Relaxed structures: TiSn2S6

In TiSn2S6, every S atom was replaced by Se or Te. Each began in the structure of TiSn2S6, and the atoms and the lattice relaxed within its symmetry.

TiSn2S6 (R-3), relaxed in rev-vdW-DF2 (VASP):
{"group": "R-3", "cell": {"a": 6.285, "c": 17.24}, "sites": [["S", "18f", 0.0001, 0.3191, 0.0838], ["Sn", "6c", 0, 0, 0.3332], ["Ti", "3a", 0, 0, 0]]}

TiSn2Se6 (R-3), relaxed in r2SCAN+D3(BJ) (VASP):
{"group": "R-3", "cell": {"a": 6.534, "c": 18.325}, "sites": [["Se", "18f", 0, 0.6796, 0.0839], ["Sn", "6c", 0, 0, 0.3332], ["Ti", "3a", 0, 0, 0]]}

TiSn2Te6 (R-3), relaxed in rev-vdW-DF2 (VASP):
{"group": "R-3", "cell": {"a": 7.351, "c": 17.449}, "sites": [["Sn", "6c", 0, 0, 0.3339], ["Te", "18f", 0.0003, 0.6968, 0.9059], ["Ti", "3a", 0, 0, 0]]}

TiSn2Se6 (R-3), held on the lattice of TiSn2S6, relaxed in r2SCAN+D3(BJ) (VASP):
{"group": "R-3", "cell": {"a": 6.24, "c": 17.596}, "sites": [["Se", "18f", 0, 0.6805, 0.9099], ["Sn", "6c", 0, 0, 0.3333], ["Ti", "3a", 0, 0, 0]]}

TiSn2Se6 (R-3), held on the lattice of TiSn2S6, relaxed in rev-vdW-DF2 (VASP):
{"group": "R-3", "cell": {"a": 6.285, "c": 17.239}, "sites": [["Se", "18f", 0.0001, 0.3147, 0.9068], ["Sn", "6c", 0, 0, 0.3333], ["Ti", "3a", 0, 0, 0]]}
